Relaxed structures: YPt3P

One point defect at a time was put into YPt3P: Pt vacancy (12-fold site); Y-on-Pt antisite (12-fold site). The perfect cell has 25 atoms. Its lattice was held, and the atoms relaxed.

YPt3P (I4mm), relaxed in PBEsol (VASP):
{"group": "I4mm", "cell": {"a": 3.952, "c": 10.875}, "sites": [["P", "2a", 0, 0, 0.6205], ["Pt", "2a", 0, 0, 0.4165], ["Pt", "4b", 0, 0.5, 0.2381], ["Y", "2a", 0, 0, 0]]}

A neutral Pt vacancy (12-fold site) in YPt3P (I4mm), 25-atom cell, relaxed in r2SCAN (VASP):
24
Lattice="1.9917 -5.9751 5.4622 -1.9917 5.9751 5.4622 -5.9751 -1.9917 -5.4622" pbc="T T T"
Pt -4.036 -1.991 -2.916
Pt -6.002 0.031 -2.87
Pt -2.019 -2.029 -0.96
Pt -5.965 2.011 -0.872
Y -4.006 -3.997 -0.019
Y -3.986 0.004 0.05
P -2.015 -5.947 1.291
P -1.968 -2.02 1.291
P -5.861 1.987 1.402
P -2.106 1.996 1.402
Pt -1.939 -0.001 2.546
Pt -1.992 -3.983 2.594
Pt 0.027 -2.023 2.592
Pt -3.956 -1.948 2.57
Pt -5.998 0 2.609
Pt -3.956 0.037 4.502
Pt -0.01 -4.003 4.59
Pt 0 0 4.562
Y -1.969 2.006 5.443
Y -1.989 -1.996 5.513
P 0 0 6.804
Pt -2.019 -0.044 8.033
Pt 0.022 -1.991 8.071
Y 0 0 10.895

A neutral Pt vacancy (12-fold site) in YPt3P (I4mm), 25-atom cell, relaxed in PBEsol (VASP):
24
Lattice="1.9758 -5.9275 5.4375 -1.9758 5.9275 5.4375 -5.9275 -1.9758 -5.4375" pbc="T T T"
Pt -3.996 -1.972 -2.892
Pt -5.964 0.026 -2.854
Pt -2.005 -2.036 -0.971
Pt -5.921 1.991 -0.881
Y -3.983 -3.969 0.004
Y -3.947 -0.002 0.034
P -2.004 -5.899 1.276
P -1.948 -2.004 1.276
P -5.776 1.969 1.391
P -2.127 1.982 1.391
Pt -1.932 -0.004 2.546
Pt -1.976 -3.952 2.594
Pt 0.037 -2.002 2.583
Pt -3.924 -1.938 2.575
Pt -5.942 -0.003 2.611
Pt 0 0 4.525
Pt -3.923 0.06 4.467
Pt -0.007 -3.966 4.557
Y -1.944 1.993 5.441
Y -1.98 -1.974 5.472
P 0 0 6.763
Pt 0.014 -1.973 8.048
Pt -2.004 -0.038 8.013
Y 0 0 10.843

A neutral Y-on-Pt antisite (12-fold site) in YPt3P (I4mm), 25-atom cell, relaxed in r2SCAN (VASP):
25
Lattice="1.9917 -5.9751 5.4622 -1.9917 5.9751 5.4622 -5.9751 -1.9917 -5.4622" pbc="T T T"
Pt -4.072 -2.01 -2.887
Pt -6.027 0.038 -2.86
Pt -6.052 2.043 -1.004
Pt -2.031 -1.847 -0.848
Y -4.049 0.079 -0.101
Y 0 0 0.031
Y -4.052 -3.959 0.144
P -5.969 2.018 1.206
P -1.998 1.965 1.206
P -2.031 -5.974 1.373
P -1.952 -1.993 1.373
Pt -3.959 -1.905 2.542
Pt -5.985 0.002 2.528
Pt -1.992 -3.983 2.601
Pt 0.052 -2.03 2.602
Pt -1.904 0.018 2.575
Y -3.983 1.992 2.954
Pt 0.077 -4.035 4.458
Pt -3.944 -0.145 4.614
Pt 0 0 4.556
Y -1.926 -2.07 5.361
Y -1.923 1.967 5.607
P 0 0 6.776
Pt 0.01 -1.994 7.99
Pt -2.016 -0.087 8.004

A neutral Y-on-Pt antisite (12-fold site) in YPt3P (I4mm), 25-atom cell, relaxed in PBEsol (VASP):
25
Lattice="1.9758 -5.9275 5.4375 -1.9758 5.9275 5.4375 -5.9275 -1.9758 -5.4375" pbc="T T T"
Pt -4.032 -1.987 -2.865
Pt -5.98 0.037 -2.837
Pt -6.002 2.029 -1.003
Pt -2.011 -1.825 -0.864
Y -4.016 0.079 -0.085
Y 0 0 0.043
Y -4.016 -3.932 0.134
P -1.986 1.95 1.204
P -5.917 2.002 1.204
P -2.016 -5.922 1.35
P -1.935 -1.981 1.35
Pt -3.928 -1.905 2.534
Pt -5.936 -0.002 2.526
Pt -1.976 -3.952 2.601
Pt 0.053 -2.013 2.6
Pt -1.895 0.011 2.572
Y -3.952 1.976 2.947
Pt 0.074 -4.004 4.435
Pt 0 0 4.519
Pt -3.916 -0.151 4.574
Y -1.912 -2.055 5.352
Y -1.911 1.956 5.571
P 0 0 6.73
Pt 0.008 -1.974 7.963
Pt -1.999 -0.071 7.971
